Relaxed structures: Ta5W

Hydrostatic pressure was applied to Ta5W. The atoms and the lattice relaxed at each pressure.

Ta5W (P-3m1), relaxed in LDA (Quantum ESPRESSO):
{"group": "P-3m1", "cell": {"a": 4.558, "c": 5.577}, "sites": [["Ta", "1a", 0, 0, 0], ["Ta", "2d", "1/3", "2/3", 0.1626], ["Ta", "2d", "1/3", "2/3", 0.6605], ["W", "1b", 0, 0, 0.5]]}

Ta5W (P-3m1), relaxed in vdW-DF3-opt2 (Quantum ESPRESSO):
{"group": "P-3m1", "cell": {"a": 4.627, "c": 5.659}, "sites": [["Ta", "1a", 0, 0, 0], ["Ta", "2d", "1/3", "2/3", 0.1612], ["Ta", "2d", "1/3", "2/3", 0.6595], ["W", "1b", 0, 0, 0.5]]}

Ta5W (P-3m1), at 4 GPa, relaxed in r2SCAN (our DFT code):
{"group": "P-3m1", "cell": {"a": 4.608, "c": 5.646}, "sites": [["Ta", "1a", 0, 0, 0], ["Ta", "2d", "1/3", "2/3", 0.16], ["Ta", "2d", "1/3", "2/3", 0.6588], ["W", "1b", 0, 0, 0.5]]}

Ta5W (P-3m1), at 4 GPa, relaxed in PBEsol (our DFT code):
{"group": "P-3m1", "cell": {"a": 4.58, "c": 5.602}, "sites": [["Ta", "1a", 0, 0, 0], ["Ta", "2d", "1/3", "2/3", 0.162], ["Ta", "2d", "1/3", "2/3", 0.6602], ["W", "1b", 0, 0, 0.5]]}

Ta5W (P-3m1), at 4 GPa, relaxed in LDA (Quantum ESPRESSO):
{"group": "P-3m1", "cell": {"a": 4.531, "c": 5.55}, "sites": [["Ta", "1a", 0, 0, 0], ["Ta", "2d", "1/3", "2/3", 0.1631], ["Ta", "2d", "1/3", "2/3", 0.661], ["W", "1b", 0, 0, 0.5]]}

Ta5W (P-3m1), at 4 GPa, relaxed in HSE06 (our DFT code):
{"group": "P-3m1", "cell": {"a": 4.606, "c": 5.667}, "sites": [["Ta", "1a", 0, 0, 0], ["Ta", "2d", "1/3", "2/3", 0.1559], ["Ta", "2d", "1/3", "2/3", 0.6559], ["W", "1b", 0, 0, 0.5]]}

Ta5W (P-3m1), at 8 GPa, relaxed in r2SCAN (our DFT code):
{"group": "P-3m1", "cell": {"a": 4.583, "c": 5.615}, "sites": [["Ta", "1a", 0, 0, 0], ["Ta", "2d", "1/3", "2/3", 0.1605], ["Ta", "2d", "1/3", "2/3", 0.6592], ["W", "1b", 0, 0, 0.5]]}

Ta5W (P-3m1), at 8 GPa, relaxed in PBEsol (our DFT code):
{"group": "P-3m1", "cell": {"a": 4.555, "c": 5.572}, "sites": [["Ta", "1a", 0, 0, 0], ["Ta", "2d", "1/3", "2/3", 0.1625], ["Ta", "2d", "1/3", "2/3", 0.6606], ["W", "1b", 0, 0, 0.5]]}

Ta5W (P-3m1), at 8 GPa, relaxed in LDA (Quantum ESPRESSO):
{"group": "P-3m1", "cell": {"a": 4.506, "c": 5.524}, "sites": [["Ta", "1a", 0, 0, 0], ["Ta", "2d", "1/3", "2/3", 0.1636], ["Ta", "2d", "1/3", "2/3", 0.6614], ["W", "1b", 0, 0, 0.5]]}

Ta5W (P-3m1), at 8 GPa, relaxed in HSE06 (our DFT code):
{"group": "P-3m1", "cell": {"a": 4.581, "c": 5.638}, "sites": [["Ta", "1a", 0, 0, 0], ["Ta", "2d", "1/3", "2/3", 0.1565], ["Ta", "2d", "1/3", "2/3", 0.6563], ["W", "1b", 0, 0, 0.5]]}

Ta5W (P-3m1), at 16 GPa, relaxed in r2SCAN (our DFT code):
{"group": "P-3m1", "cell": {"a": 4.537, "c": 5.554}, "sites": [["Ta", "1a", 0, 0, 0], ["Ta", "2d", "1/3", "2/3", 0.1615], ["Ta", "2d", "1/3", "2/3", 0.66], ["W", "1b", 0, 0, 0.5]]}

Ta5W (P-3m1), at 16 GPa, relaxed in PBEsol (our DFT code):
{"group": "P-3m1", "cell": {"a": 4.508, "c": 5.52}, "sites": [["Ta", "1a", 0, 0, 0], ["Ta", "2d", "1/3", "2/3", 0.1635], ["Ta", "2d", "1/3", "2/3", 0.6613], ["W", "1b", 0, 0, 0.5]]}

Ta5W (P-3m1), at 16 GPa, relaxed in LDA (Quantum ESPRESSO):
{"group": "P-3m1", "cell": {"a": 4.461, "c": 5.476}, "sites": [["Ta", "1a", 0, 0, 0], ["Ta", "2d", "1/3", "2/3", 0.1644], ["Ta", "2d", "1/3", "2/3", 0.6621], ["W", "1b", 0, 0, 0.5]]}

Ta5W (P-3m1), at 16 GPa, relaxed in vdW-DF3-opt2 (Quantum ESPRESSO):
{"group": "P-3m1", "cell": {"a": 4.525, "c": 5.543}, "sites": [["Ta", "1a", 0, 0, 0], ["Ta", "2d", "1/3", "2/3", 0.1633], ["Ta", "2d", "1/3", "2/3", 0.6612], ["W", "1b", 0, 0, 0.5]]}

Ta5W (P-3m1), at 16 GPa, relaxed in HSE06 (our DFT code):
{"group": "P-3m1", "cell": {"a": 4.534, "c": 5.584}, "sites": [["Ta", "1a", 0, 0, 0], ["Ta", "2d", "1/3", "2/3", 0.1579], ["Ta", "2d", "1/3", "2/3", 0.6573], ["W", "1b", 0, 0, 0.5]]}
